Relaxed structures: Ag2HgGeS3Se

Films of Ag2HgGeS3Se with (010) faces were cut to different thicknesses. Each has the bulk's composition, and bare surfaces. Indices refer to the conventional cell of the ordered crystal (Cm). On the tetragonal axes of the simpler crystal in which S and Se aren't told apart, (010) is of the type {110}. The in-plane lattice was held at the bulk's, and all atoms relaxed.

Ag2HgGeS3Se (Cm), relaxed in PBEsol:
{"group": "Cm", "cell": {"a": 8.086, "b": 7.944, "c": 7.018, "beta": 124.69}, "sites": [["Ag", "4b", 0.009, 0.2282, 0.002], ["Ge", "2a", 0.4832, 0.5, 0.483], ["Hg", "2a", 0.483, 0, 0.4883], ["S", "2a", 0.371, 0.5, 0.7111], ["S", "4b", 0.3762, 0.274, 0.2466], ["Se", "2a", 0.3416, 0, 0.7455]]}

The (010) surface of Ag2HgGeS3Se (Cm), 4.0 Å film, relaxed in HSE06:
8
Lattice="7.2291 -0.0976 0 -2.5399 6.7115 0 0 0 16.6252" pbc="T T F"
S 1.525 5.132 6.358
Ag 2.997 3.339 6.88
Se 1.492 0.203 8.313
S 4.62 2.237 8.313
Hg 5.402 4.464 8.313
Ge 0.972 5.747 8.313
Ag 2.997 3.339 9.745
S 1.525 5.132 10.267

The (010) surface of Ag2HgGeS3Se (Cm), 4.0 Å film, relaxed in PBEsol:
8
Lattice="7.0746 0.0001 0 -2.3967 6.5957 0 0 0 16.6252" pbc="T T F"
S 1.522 5.034 6.343
Ag 3.033 3.352 6.925
Se 1.397 0.303 8.313
S 4.632 2.24 8.313
Hg 5.33 4.524 8.313
Ge 0.999 5.682 8.313
Ag 3.033 3.352 9.701
S 1.522 5.034 10.282

The (010) surface of Ag2HgGeS3Se (Cm), 4.0 Å film, relaxed in r2SCAN:
8
Lattice="7.1935 -0.0504 0 -2.4841 6.6737 0 0 0 16.6252" pbc="T T F"
S 1.519 5.087 6.36
Ag 3.037 3.351 6.914
Se 1.46 0.268 8.313
S 4.689 2.249 8.313
Hg 5.385 4.524 8.313
Ge 0.972 5.725 8.313
Ag 3.037 3.351 9.712
S 1.519 5.087 10.265

The (010) surface of Ag2HgGeS3Se (Cm), 7.9 Å film, relaxed in HSE06:
16
Lattice="7.2291 -0.0976 0 -2.5399 6.7115 0 0 0 20.5971" pbc="T T F"
S 2.186 5.904 6.283
Ag 2.771 3.75 7.084
Se -1.247 5.921 7.822
Ge 1.101 6.546 8.017
S 3.69 2.036 8.469
Hg -1.054 3.765 9.024
S 2.066 5.568 9.887
Ag 4.594 6.22 10.132
Ag 2.249 2.913 10.465
S -0.279 2.262 10.71
Hg 3.83 0.361 11.573
S -1.195 5.441 12.128
Ge 5.985 3.142 12.58
Se 3.638 2.517 12.776
Ag 0.427 0.443 13.513
S -0.158 2.597 14.314

The (010) surface of Ag2HgGeS3Se (Cm), 7.9 Å film, relaxed in PBEsol:
16
Lattice="7.0746 0.0001 0 -2.3967 6.5957 0 0 0 20.5971" pbc="T T F"
S 2.272 5.82 6.343
Ag 2.794 3.762 7.283
Se -1.219 5.907 7.833
Ge 1.152 6.448 8.077
S 3.699 2.057 8.576
Hg -1.044 3.725 9.003
S 2.129 5.481 9.961
Ag 4.553 6.215 10.159
Ag 2.214 2.917 10.438
S -0.21 2.183 10.637
Hg 3.691 0.427 11.595
S -1.037 5.355 12.021
Ge 5.888 3.15 12.52
Se 3.517 2.609 12.765
Ag 0.455 0.464 13.315
S -0.067 2.522 14.254

The (010) surface of Ag2HgGeS3Se (Cm), 7.9 Å film, relaxed in r2SCAN:
16
Lattice="7.1935 -0.0504 0 -2.4841 6.6737 0 0 0 20.5971" pbc="T T F"
S 2.236 5.89 6.304
Ag 2.799 3.78 7.196
Se -1.23 5.931 7.811
Ge 1.129 6.528 8.028
S 3.714 2.046 8.515
Hg -1.014 3.777 9.026
S 2.083 5.53 9.908
Ag 4.58 6.195 10.146
Ag 2.225 2.884 10.451
S -0.272 2.218 10.689
Hg 3.824 0.415 11.571
S -1.125 5.408 12.083
Ge 5.968 3.166 12.569
Se 3.609 2.569 12.786
Ag 0.444 0.468 13.402
S -0.119 2.579 14.293

The (010) surface of Ag2HgGeS3Se (Cm), 11.9 Å film, relaxed in HSE06:
24
Lattice="7.2291 -0.0976 0 -2.5399 6.7115 0 0 0 24.5691" pbc="T T F"
S 2.258 6.006 6.364
Ag 2.783 3.803 6.979
Se -1.147 5.997 7.915
Ge 1.203 6.536 8.161
S 3.747 2.103 8.329
Hg -1.335 3.626 8.771
Ag 2.286 3.232 10.1
S 2.151 5.777 10.071
Ag 4.678 6.307 10.147
S -0.109 2.351 10.533
Se 3.73 2.507 12.285
Ge -1.206 3.215 12.285
S -1.325 5.455 12.285
Hg 1.056 6.562 12.285
S -0.109 2.351 14.037
Ag 4.678 6.307 14.422
Ag 2.286 3.232 14.47
S 2.151 5.777 14.498
Hg -1.335 3.626 15.799
S 3.747 2.103 16.24
Ge 1.203 6.536 16.409
Se -1.147 5.997 16.654
Ag 2.783 3.803 17.59
S 2.258 6.006 18.205

The (010) surface of Ag2HgGeS3Se (Cm), 11.9 Å film, relaxed in PBEsol:
24
Lattice="7.0746 0.0001 0 -2.3967 6.5957 0 0 0 24.5691" pbc="T T F"
S 2.315 5.945 6.385
Ag 2.818 3.838 7.171
Se -1.123 5.973 7.918
Ge 1.252 6.488 8.187
S 3.761 2.147 8.443
Hg -1.161 3.659 8.871
Ag 2.204 3.192 10.077
S 2.186 5.682 10.11
Ag 4.649 6.216 10.179
S -0.053 2.219 10.535
Se 3.594 2.573 12.285
Ge 5.908 3.137 12.285
S -1.261 5.401 12.285
Hg 1.132 6.526 12.285
S -0.053 2.219 14.034
Ag 4.649 6.216 14.39
Ag 2.204 3.192 14.492
S 2.186 5.682 14.46
Hg -1.161 3.659 15.698
S 3.761 2.147 16.126
Ge 1.252 6.488 16.382
Se -1.123 5.973 16.651
Ag 2.818 3.838 17.398
S 2.315 5.945 18.184

The (010) surface of Ag2HgGeS3Se (Cm), 11.9 Å film, relaxed in r2SCAN:
24
Lattice="7.1935 -0.0504 0 -2.4841 6.6737 0 0 0 24.5691" pbc="T T F"
S 2.248 5.958 6.358
Ag 2.81 3.824 7.123
Se -1.164 6.056 7.889
Ge 1.216 6.581 8.139
S 3.865 2.136 8.372
Hg -1.067 3.772 8.881
Ag 2.262 3.167 10.024
S 2.11 5.713 10.058
Ag 4.619 6.216 10.156
S -0.111 2.263 10.551
Se 3.659 2.554 12.285
Ge 5.959 3.131 12.285
S -1.318 5.424 12.285
Hg 1.14 6.566 12.285
S -0.111 2.263 14.018
Ag 4.619 6.216 14.414
Ag 2.262 3.167 14.545
S 2.11 5.713 14.511
Hg -1.067 3.772 15.688
S 3.865 2.136 16.197
Ge 1.216 6.581 16.43
Se -1.164 6.056 16.68
Ag 2.81 3.824 17.446
S 2.248 5.958 18.211

The (010) surface of Ag2HgGeS3Se (Cm), 15.9 Å film, relaxed in HSE06:
32
Lattice="7.2291 -0.0976 0 -2.5399 6.7115 0 0 0 28.5411" pbc="T T F"
S 2.28 6.012 6.32
Ag 2.845 3.833 7.002
Se -1.134 5.998 7.828
Ge 1.213 6.6 8.09
S 3.835 2.135 8.339
Hg -1.124 3.731 8.892
S 2.131 5.756 9.996
Ag 4.621 6.336 10
Ag 2.302 3.194 10.07
S -0.113 2.34 10.632
S -1.322 5.487 12.143
Hg 1.052 6.597 12.154
Se 3.705 2.532 12.321
Ge -1.233 3.26 12.376
Ag 4.631 6.524 14.043
S -0.166 2.476 14.16
S 2.178 5.783 14.381
Ag 2.286 3.217 14.498
Se -1.18 5.937 16.221
Ge 1.111 6.566 16.165
S 3.563 2.082 16.398
Hg 5.936 3.193 16.387
S 2.232 5.647 17.909
S -0.213 2.449 18.546
Ag 2.277 3.029 18.541
Ag 4.647 6.501 18.471
Hg 3.761 0.326 19.649
S -1.05 5.539 20.202
Ge -1.131 3.293 20.451
Se 3.751 2.593 20.713
Ag 0.5 0.526 21.539
S -0.065 2.705 22.221

The (010) surface of Ag2HgGeS3Se (Cm), 15.9 Å film, relaxed in PBEsol:
32
Lattice="7.0746 0.0001 0 -2.3967 6.5957 0 0 0 28.5411" pbc="T T F"
S 2.348 5.949 6.363
Ag 2.878 3.864 7.203
Se -1.101 5.947 7.853
Ge 1.263 6.54 8.135
S 3.832 2.171 8.473
Hg -0.977 3.73 8.982
S 2.185 5.667 10.049
Ag 2.204 3.162 10.064
Ag 4.614 6.255 10.067
S -0.054 2.223 10.649
S -1.242 5.451 12.157
Hg 1.135 6.566 12.171
Se 3.587 2.602 12.321
Ge 5.898 3.205 12.395
Ag 4.595 6.499 14.035
S -0.098 2.405 14.183
S 2.241 5.703 14.358
Ag 2.256 3.201 14.506
Ge 1.163 6.503 16.146
Se -1.149 5.9 16.22
S 3.493 2.153 16.384
Hg 5.871 3.268 16.37
S 2.285 5.521 17.892
S -0.154 2.37 18.492
Ag 2.275 2.957 18.474
Ag 4.543 6.46 18.477
Hg 3.759 0.432 19.559
S -0.904 5.469 20.068
Ge -1.076 3.242 20.406
Se 3.635 2.65 20.688
Ag 0.539 0.566 21.338
S 0.009 2.651 22.178

The (010) surface of Ag2HgGeS3Se (Cm), 15.9 Å film, relaxed in r2SCAN:
32
Lattice="7.1935 -0.0504 0 -2.4841 6.6737 0 0 0 28.5411" pbc="T T F"
S 2.32 5.978 6.325
Ag 2.887 3.852 7.131
Se -1.115 5.992 7.805
Ge 1.245 6.607 8.076
S 3.894 2.141 8.399
Hg -0.924 3.804 8.973
Ag 2.258 3.135 10.033
S 2.132 5.701 9.99
Ag 4.604 6.267 9.998
S -0.11 2.267 10.663
Hg 3.599 -0.022 12.121
S -1.286 5.481 12.127
Se 3.657 2.613 12.343
Ge 5.965 3.205 12.396
Ag 4.601 6.53 13.985
S -0.166 2.457 14.177
S 2.189 5.769 14.365
Ag 2.247 3.218 14.556
Ge 1.126 6.567 16.145
Se -1.182 5.975 16.198
S 3.553 2.119 16.414
Hg -1.24 3.34 16.42
S 2.245 5.579 17.878
Ag 2.25 2.955 18.543
Ag 4.612 6.447 18.508
S -0.223 2.39 18.551
Hg 3.915 0.442 19.568
S -0.945 5.503 20.142
Ge -1.11 3.295 20.465
Se 3.723 2.63 20.736
Ag 0.532 0.54 21.41
S -0.035 2.666 22.216
